Computed properties of Sc4SiSe2S (I4/mmm)

Sc4SiSe2S was built from Sc4SiSe3 (I4/mmm) by replacing 33.3% of the Se by S in an ordered pattern.

Method
Our DFT code relaxed the cell in r2SCAN, with our DFT code's soft PAW datasets, plane waves to 500 eV, Gaussian smearing of 0.1 eV. A copy was also relaxed with the hybrid HSE06 (our DFT code) and PBEsol (our DFT code).

Computing times, on virtual CPUs of a shared AMD EPYC server
Method | k-points | One run
r2SCAN (our DFT code) | 10×10×10 | 1.8 min on 1 CPU
PBEsol (our DFT code) | 10×10×10 | 52 s on 1 CPU
MS2 (VASP) | 10×10×10 | not given
r2SCAN-L (VASP) | 10×10×10 | not given
HSE06 (our DFT code) | 8×8×8 | 35 s on 12 CPUs
One run is the wall time to compute the 8-atom cell from scratch, at fixed geometry with those k-points, plus any analysis of its bands, orbitals and charges, which differs between methods.

The formation energy's elemental references include the S8 molecule. HSE06 tends to make a metal's bands too wide and its moments too large, so a GGA is often nearer to measurement. The density of states is a broadened average over interpolated bands, and can be 20% or more from the value at the Fermi level itself.

Structure
{"space_group": "I4/mmm (No. 139)", "abc_angstrom": [5.396, 5.396, 10.865], "angles": [90, 90, 90], "sites": [["Si", "2a", 0, 0, 0], ["Sc", "4c", 0, 0.5, 0], ["Sc", "4e", 0, 0, 0.2427], ["S", "2b", 0, 0, 0.5], ["Se", "4d", 0, 0.5, 0.25]]}

Stability
At 0 K, PBEsol finds no imaginary vibration at the zone centre. Its r2SCAN energy of mixing from Sc4SiSe3 and Sc4SiS3 in the I4/mmm structure is +17 meV/atom.

Properties
Property | Method and value
Formation energy (eV/atom) | r2SCAN gives −1.694, HSE06 gives −1.644, PBEsol gives −1.564
Volume per atom (Å³) | r2SCAN gives 19.77, HSE06 gives 19.58, PBEsol gives 19.03
Bulk modulus (GPa) | r2SCAN gives 89, HSE06 gives 91, PBEsol gives 92
Density of states within 0.4 eV of E_F (states/eV per atom) | r2SCAN gives 0.38, HSE06 gives 0.31, PBEsol gives 0.39
Shear modulus (GPa) | r2SCAN gives 59, HSE06 gives 60, PBEsol gives 57

It has no band gap in r2SCAN, and the states at the Fermi level are mainly Sc d. It has none in HSE06 either.